Crystal record: HfAsO4F (C2/m)

The starting structure is a calculated one from the Alexandria database (agm005047105).

We optimised the atoms and lattice with plane-wave HSE06 in VASP, keeping the symmetry. We then ran HLE17 (VASP) on the result. For comparison we relaxed it with r2SCAN (VASP) and the machine-learned potential SevenNet-0.

Computing times, on virtual CPUs of a shared Intel Xeon server
Method | k-points | One run
HSE06 (VASP) | 3×3×3 | 15 min on 16 CPUs
r2SCAN (VASP) | 5×5×5 | 4.5 min on 4 CPUs
HLE17 (VASP) | 5×5×5 | 12 min on 2 CPUs
SCAN (VASP) | 5×5×5 | 14 min on 2 CPUs
HSEsol (VASP) | 3×3×3 | 11 min on 16 CPUs
HSE06+BSE (VASP) | 4×4×4 | 21 min on 16 CPUs
SevenNet-0 | n/a | under 1 s on 1 CPU
One run is the wall time to compute the 14-atom cell from scratch, at fixed geometry with those k-points, plus any analysis of its bands, orbitals and charges, which differs between methods. Semilocal runs correct the energies, forces and stresses of HSE06 (VASP) for a coarse k-mesh, and a single run's time leaves them out. The time of a method with +BSE in its name includes its semilocal bands and screening, but not the run whose gap it borrows.

HLE17 is the meta-GGA TPSS with its exchange raised by a quarter and its correlation halved, for band gaps. The HSE06 k-mesh is coarse, which can put its gap about 0.05 eV off.

The crystal is monoclinic (C2/m). Its primitive cell in fractional coordinates:
a, b, c = 5.512, 5.512, 6.419 Å; α, β, γ = 104.07°, 104.07°, 74.15°
O 0.2336 0.2336 0.451
O 0.7664 0.7664 0.549
O 0.456 0.456 0.259
O 0.544 0.544 0.741
O 0.8847 0.512 0.1414
O 0.1153 0.488 0.8586
O 0.488 0.1153 0.8586
O 0.512 0.8847 0.1414
F 0.0233 0.0233 0.8352
F 0.9767 0.9767 0.1648
As 0.3498 0.3498 0.7071
As 0.6502 0.6502 0.2929
Hf 0.2155 0.2155 0.1178
Hf 0.7845 0.7845 0.8822

Hf has 2 F at 2.07 to 2.21 and 6 O at 2.03 to 2.38 Å; As has 4 O at 1.65 to 1.71 Å.

At 0 K, SevenNet-0 finds no imaginary vibration at the zone centre.

Property | HSE06 | r2SCAN | SevenNet-0 | HLE17
Band gap (eV) | 6.75 | 5.34 | n/a | 4.72
Formation energy (eV/atom) | −2.570 | −2.692 | −2.443 | n/a
Volume per atom (Å³) | 12.77 | 12.72 | 13.17 | n/a
Bulk modulus (GPa) | n/a | n/a | 111 | n/a

In HSE06 the gap is nearly direct. Excitons were added by the Bethe-Salpeter equation (HSE06+BSE, in VASP), on r2SCAN bands moved rigidly to the gap of HSE06. In tests, such excitons' binding energies lay 10 to 90% above those of published calculations. The ions are held still. In a polar crystal their screening weakens the real binding, at times severalfold if it is well under 1 eV. The equation's k-mesh and limited bands can put its refractive index 5% off, or 10% near the absorption edge. HSE06's gap is often 1 to 3 eV too narrow in a wide-gap crystal, and about 1 eV in a thin film, which puts the excitons too low by as much, and an index up to 15% too high. In HSE06+BSE, the lowest direct exciton's binding energy is 1.61 eV, the lowest bright exciton's energy is 5.15 eV and the mean refractive index at 589 nm is 1.87. The binding energy counts from the smallest direct gap, and that exciton is bright.